Relaxed structures: TaNb2Mo3

Films of TaNb2Mo3 were cut with (010) or (100) faces. Each has the bulk's composition, and bare surfaces. Indices refer to the conventional cell of the ordered crystal (Cmm2). The in-plane lattice was held at the bulk's, and all atoms relaxed.

The (010) surface of TaNb2Mo3 (Cmm2), 11.4 Å film, relaxed in r2SCAN:
30
Lattice="3.2115 0 0 0 13.5355 0 0 0 22.1127" pbc="T T F"
Nb 0 6.872 6.421
Ta 0 11.316 6.425
Nb 1.606 4.389 6.451
Mo 1.606 9.064 6.538
Mo 1.606 0.022 6.599
Mo 0 2.179 6.598
Nb 0 4.453 8.736
Nb 1.606 6.825 8.715
Mo 0 9.059 8.737
Ta 1.606 11.294 8.736
Mo 0 0.007 8.762
Mo 1.606 2.198 8.768
Mo 1.606 0.02 11.056
Mo 0 2.175 11.056
Nb 1.606 4.439 11.056
Nb 0 6.838 11.056
Mo 1.606 9.063 11.056
Ta 0 11.297 11.056
Mo 1.606 2.198 13.344
Mo 0 0.007 13.351
Nb 0 4.453 13.376
Nb 1.606 6.825 13.398
Mo 0 9.059 13.376
Ta 1.606 11.294 13.377
Mo 1.606 0.022 15.514
Mo 0 2.179 15.515
Mo 1.606 9.064 15.575
Nb 1.606 4.389 15.661
Nb 0 6.872 15.691
Ta 0 11.316 15.688

The (010) surface of TaNb2Mo3 (Cmm2), 11.4 Å film, relaxed in PBEsol:
30
Lattice="3.1894 0 0 0 13.4721 0 0 0 22.1127" pbc="T T F"
Nb 1.595 4.38 6.507
Nb 0 6.822 6.482
Ta 0 11.263 6.479
Mo 1.595 0.027 6.645
Mo 0 2.171 6.645
Mo 1.595 9.018 6.598
Nb 1.595 6.782 8.742
Mo 0 0.012 8.787
Mo 1.595 2.194 8.792
Nb 0 4.438 8.761
Mo 0 9.012 8.76
Ta 1.595 11.244 8.764
Mo 1.595 0.025 11.056
Mo 0 2.172 11.056
Nb 1.595 4.421 11.056
Nb 0 6.797 11.056
Mo 1.595 9.013 11.056
Ta 0 11.245 11.056
Mo 0 0.012 13.325
Mo 1.595 2.194 13.321
Ta 1.595 11.244 13.348
Nb 0 4.438 13.352
Nb 1.595 6.782 13.371
Mo 0 9.012 13.352
Mo 1.595 0.027 15.468
Mo 0 2.171 15.467
Mo 1.595 9.018 15.515
Nb 1.595 4.38 15.606
Nb 0 6.822 15.63
Ta 0 11.263 15.633

The (100) surface of TaNb2Mo3 (Cmm2), 9.6 Å film, relaxed in r2SCAN:
36
Lattice="13.5355 0 0 0 4.6102 0 0 0 20.9671" pbc="T T F"
Nb 7.125 0 6.481
Ta 11.525 0 6.541
Nb 4.111 2.305 6.492
Mo 2.384 0 6.644
Mo 8.861 2.305 6.628
Mo 13.371 2.305 6.622
Nb 4.448 0 8.036
Nb 6.806 2.305 8.02
Mo 0.039 0 8.085
Mo 9.102 0 8.056
Mo 2.157 2.305 8.102
Ta 11.293 2.305 8.076
Nb 6.839 0 9.63
Nb 4.424 2.305 9.636
Mo 2.197 0 9.689
Ta 11.324 0 9.653
Mo 0.009 2.305 9.693
Mo 9.036 2.305 9.692
Mo 0.009 0 11.274
Nb 4.424 0 11.331
Mo 9.036 0 11.275
Mo 2.197 2.305 11.279
Nb 6.839 2.305 11.338
Ta 11.324 2.305 11.314
Mo 2.157 0 12.865
Nb 6.806 0 12.947
Ta 11.293 0 12.891
Mo 0.039 2.305 12.882
Nb 4.448 2.305 12.931
Mo 9.102 2.305 12.912
Mo 8.861 0 14.339
Mo 13.371 0 14.345
Mo 2.384 2.305 14.324
Ta 11.525 2.305 14.426
Nb 4.111 0 14.476
Nb 7.125 2.305 14.486

The (100) surface of TaNb2Mo3 (Cmm2), 9.6 Å film, relaxed in PBEsol:
36
Lattice="13.4721 0 0 0 4.561 0 0 0 20.9671" pbc="T T F"
Nb 7.063 0 6.51
Nb 4.104 2.28 6.517
Ta 11.424 0 6.564
Mo 2.37 0 6.669
Mo 8.816 2.28 6.663
Mo 13.392 2.28 6.684
Nb 6.76 2.28 8.044
Mo 0.038 0 8.087
Nb 4.441 0 8.056
Mo 9.052 0 8.071
Mo 2.144 2.28 8.126
Ta 11.244 2.28 8.082
Nb 6.802 0 9.633
Ta 11.263 0 9.646
Nb 4.41 2.28 9.64
Mo 2.188 0 9.69
Mo 0.009 2.28 9.711
Mo 8.995 2.28 9.689
Mo 0.009 0 11.256
Nb 4.41 0 11.328
Mo 8.995 0 11.278
Mo 2.188 2.28 11.278
Nb 6.802 2.28 11.334
Ta 11.263 2.28 11.321
Mo 2.144 0 12.841
Nb 6.76 0 12.924
Ta 11.244 0 12.885
Mo 0.038 2.28 12.88
Nb 4.441 2.28 12.912
Mo 9.052 2.28 12.896
Mo 8.816 0 14.304
Mo 13.392 0 14.283
Mo 2.37 2.28 14.298
Ta 11.424 2.28 14.403
Nb 4.104 0 14.45
Nb 7.063 2.28 14.457
